Relaxed structures: BaY2O2

Films of BaY2O2 were cut with (100) or (101) faces. Each has the bulk's composition, and bare surfaces. Indices refer to the conventional cell of the ordered crystal (I4/mmm). The in-plane lattice was held at the bulk's, and all atoms relaxed.

BaY2O2 (I4/mmm), relaxed in r2SCAN+rVV10 (our DFT code):
{"group": "I4/mmm", "cell": {"a": 3.961, "c": 18.321}, "sites": [["Ba", "2a", 0, 0, 0], ["O", "4d", 0, 0.5, 0.25], ["Y", "4e", 0, 0, 0.3063]]}

The (100) surface of BaY2O2 (I4/mmm), 7.9 Å film, relaxed in r2SCAN (our DFT code):
20
Lattice="3.9792 0 0 0 18.4103 0 0 0 18.9137" pbc="T T F"
Y 1.99 3.578 6.631
O 0 4.409 6.57
Ba 1.99 9.205 6.627
O 0 14.001 6.57
Y 1.99 14.832 6.631
Ba 0 0 8.383
Y 0 5.639 8.427
Y 0 12.771 8.427
O 1.99 4.659 8.494
O 1.99 13.751 8.494
O 0 4.546 10.42
O 0 13.864 10.42
Y 1.99 3.566 10.487
Ba 1.99 9.205 10.53
Y 1.99 14.844 10.487
Ba 0 0 12.287
O 1.99 4.796 12.344
Y 0 5.627 12.282
Y 0 12.783 12.282
O 1.99 13.614 12.344

The (100) surface of BaY2O2 (I4/mmm), 7.9 Å film, relaxed in PBEsol (our DFT code):
20
Lattice="3.9433 0 0 0 17.9539 0 0 0 18.9137" pbc="T T F"
O 0 4.2 6.594
Ba 1.972 8.977 6.567
O 0 13.754 6.594
Y 1.972 3.372 6.69
Y 1.972 14.581 6.69
Y 0 5.485 8.401
Y 0 12.469 8.401
O 1.972 4.512 8.5
O 1.972 13.442 8.5
Ba 0 0 8.57
Ba 1.972 8.977 10.343
O 0 4.465 10.414
O 0 13.489 10.414
Y 1.972 3.492 10.513
Y 1.972 14.462 10.513
Y 0 5.604 12.223
Y 0 12.349 12.223
Ba 0 0 12.346
O 1.972 4.777 12.319
O 1.972 13.177 12.319

The (100) surface of BaY2O2 (I4/mmm), 7.9 Å film, relaxed in r2SCAN+rVV10 (our DFT code):
20
Lattice="3.9617 0 0 0 18.319 0 0 0 18.9137" pbc="T T F"
Y 1.981 3.545 6.64
O 0 4.387 6.572
Ba 1.981 9.159 6.61
O 0 13.932 6.572
Y 1.981 14.774 6.64
Ba 0 0 8.437
Y 0 5.618 8.429
Y 0 12.701 8.429
O 1.981 4.633 8.496
O 1.981 13.686 8.496
O 0 4.526 10.418
O 0 13.793 10.418
Y 1.981 3.541 10.484
Ba 1.981 9.159 10.476
Y 1.981 14.778 10.484
Ba 0 0 12.304
O 1.981 4.773 12.341
Y 0 5.615 12.274
Y 0 12.704 12.274
O 1.981 13.546 12.341

The (100) surface of BaY2O2 (I4/mmm), 7.9 Å film, relaxed in LDA (SIESTA):
20
Lattice="3.8964 0 0 0 17.3229 0 0 0 18.9137" pbc="T T F"
O 0 4.219 6.579
O 0 13.104 6.579
Y 1.948 3.372 6.657
Y 1.948 13.951 6.657
Ba 1.948 8.661 6.892
Ba 0 0 8.311
O 1.948 4.391 8.511
Y 0 5.391 8.464
Y 0 11.932 8.464
O 1.948 12.932 8.511
Y 1.948 3.27 10.45
O 0 4.271 10.403
O 0 13.052 10.403
Y 1.948 14.052 10.45
Ba 1.948 8.661 10.603
Ba 0 0 12.022
O 1.948 4.443 12.334
Y 0 5.289 12.257
Y 0 12.034 12.257
O 1.948 12.88 12.334

The (101) surface of BaY2O2 (I4/mmm), 7.7 Å film, relaxed in r2SCAN (our DFT code):
10
Lattice="9.6255 0.0288 0 -0.8341 3.8908 0 0 0 19.215" pbc="T T F"
Y 6.366 1.365 6.614
O 5.133 3.135 6.713
Ba 0.744 0.16 7.754
O 5.684 1.219 8.659
Y 4.292 2.955 8.76
Y 7.039 1.509 10.455
O 5.647 3.245 10.556
Ba 1.795 0.385 11.461
O 6.198 1.329 12.502
Y 4.965 3.099 12.601

The (101) surface of BaY2O2 (I4/mmm), 7.7 Å film, relaxed in PBEsol (our DFT code):
10
Lattice="9.4 -0.0012 0 -0.8266 3.8557 0 0 0 19.215" pbc="T T F"
Y 6.205 1.33 6.633
O 4.973 3.083 6.728
Ba 0.739 0.158 7.784
O 5.542 1.188 8.665
Y 4.158 2.908 8.773
Y 6.894 1.478 10.442
O 5.51 3.198 10.55
Ba 1.739 0.373 11.431
O 6.078 1.303 12.487
Y 4.847 3.056 12.582

The (101) surface of BaY2O2 (I4/mmm), 7.7 Å film, relaxed in r2SCAN+rVV10 (our DFT code):
10
Lattice="9.5782 0.0276 0 -0.8305 3.8737 0 0 0 19.215" pbc="T T F"
Y 6.329 1.357 6.615
O 5.089 3.117 6.716
Ba 0.748 0.16 7.763
O 5.656 1.212 8.661
Y 4.259 2.939 8.768
Y 7.015 1.504 10.447
O 5.619 3.231 10.554
Ba 1.779 0.381 11.452
O 6.186 1.326 12.499
Y 4.945 3.086 12.6

The (101) surface of BaY2O2 (I4/mmm), 7.7 Å film, relaxed in LDA (SIESTA):
10
Lattice="9.0891 -0.0439 0 -0.8168 3.8099 0 0 0 19.215" pbc="T T F"
Y 6.054 1.298 6.671
O 4.799 3.021 6.729
Ba 0.719 0.154 7.865
O 5.362 1.15 8.675
Y 3.965 2.842 8.77
Y 6.702 1.437 10.445
O 5.304 3.13 10.54
Ba 1.675 0.359 11.35
O 5.867 1.258 12.486
Y 4.612 2.981 12.544
